Relaxed structures: InSnBi

One point defect at a time was put into InSnBi: Sn vacancy; Bi vacancy; Sn-on-Bi antisite. The perfect cell has 27 atoms. Its lattice was held, and the atoms relaxed.

InSnBi (P3m1), relaxed in PBEsol:
{"group": "P3m1", "cell": {"a": 3.419, "c": 8.224}, "sites": [["Bi", "1b", "1/3", "2/3", 0.3393], ["In", "1a", 0, 0, 0.0018], ["Sn", "1c", "2/3", "1/3", 0.6808]]}

InSnBi (P3m1), relaxed in r2SCAN:
{"group": "P3m1", "cell": {"a": 3.458, "c": 8.311}, "sites": [["Bi", "1b", "1/3", "2/3", 0.3376], ["In", "1a", 0, 0, 0.0015], ["Sn", "1c", "2/3", "1/3", 0.6827]]}

A neutral Sn vacancy in InSnBi (P3m1), 27-atom cell, relaxed in PBEsol:
{"group": "R3m", "cell": {"a": 10.258, "c": 24.671}, "sites": [["Bi", "9b", 0.1109, 0.2217, 0.8949], ["Bi", "9b", 0.111, 0.222, 0.5567], ["Bi", "9b", 0.1111, 0.5555, 0.8894], ["In", "9b", 0.2176, 0.1088, 0.1079], ["In", "9b", 0.2188, 0.1094, 0.7819], ["In", "9b", 0.2218, 0.1109, 0.4446], ["Sn", "3a", 0, 0, 0.3379], ["Sn", "3a", 0, 0, 0.6726], ["Sn", "18c", 0.0085, 0.3352, 0.3374]]}

A neutral Bi vacancy in InSnBi (P3m1), 27-atom cell, relaxed in PBEsol:
{"group": "R3m", "cell": {"a": 10.258, "c": 24.671}, "sites": [["Bi", "3a", 0, 0, 0.0023], ["Bi", "3a", 0, 0, 0.3348], ["Bi", "18c", 0.0188, 0.352, 0.3358], ["In", "9b", 0.105, 0.5525, 0.5604], ["In", "9b", 0.1066, 0.2131, 0.5538], ["In", "9b", 0.1101, 0.555, 0.8896], ["Sn", "9b", 0.2147, 0.1073, 0.7854], ["Sn", "9b", 0.2196, 0.1098, 0.1155], ["Sn", "9b", 0.2204, 0.4409, 0.1102]]}

A neutral Bi vacancy in InSnBi (P3m1), 27-atom cell, relaxed in r2SCAN:
{"group": "R3m", "cell": {"a": 10.375, "c": 24.934}, "sites": [["Bi", "3a", 0, 0, 0.3358], ["Bi", "3a", 0, 0, 0.9926], ["Bi", "18c", 0.0014, 0.3061, 0.6697], ["In", "9b", 0.0931, 0.5466, 0.8977], ["In", "9b", 0.0963, 0.5481, 0.5633], ["In", "9b", 0.1036, 0.2072, 0.5405], ["Sn", "9b", 0.203, 0.1015, 0.1291], ["Sn", "9b", 0.2042, 0.1021, 0.7868], ["Sn", "9b", 0.2049, 0.4099, 0.0992]]}

A neutral Sn-on-Bi antisite in InSnBi (P3m1), 27-atom cell, relaxed in PBEsol:
{"group": "R3m", "cell": {"a": 10.258, "c": 24.671}, "sites": [["Bi", "3a", 0, 0, 0.0009], ["Bi", "3a", 0, 0, 0.334], ["Bi", "18c", 0.0001, 0.3299, 0.6687], ["In", "9b", 0.1094, 0.2187, 0.5568], ["In", "9b", 0.1096, 0.5548, 0.5563], ["In", "9b", 0.1101, 0.5551, 0.8889], ["Sn", "3a", 0, 0, 0.6712], ["Sn", "9b", 0.2208, 0.1104, 0.1155], ["Sn", "9b", 0.2211, 0.1105, 0.4483], ["Sn", "9b", 0.2222, 0.1111, 0.7833]]}
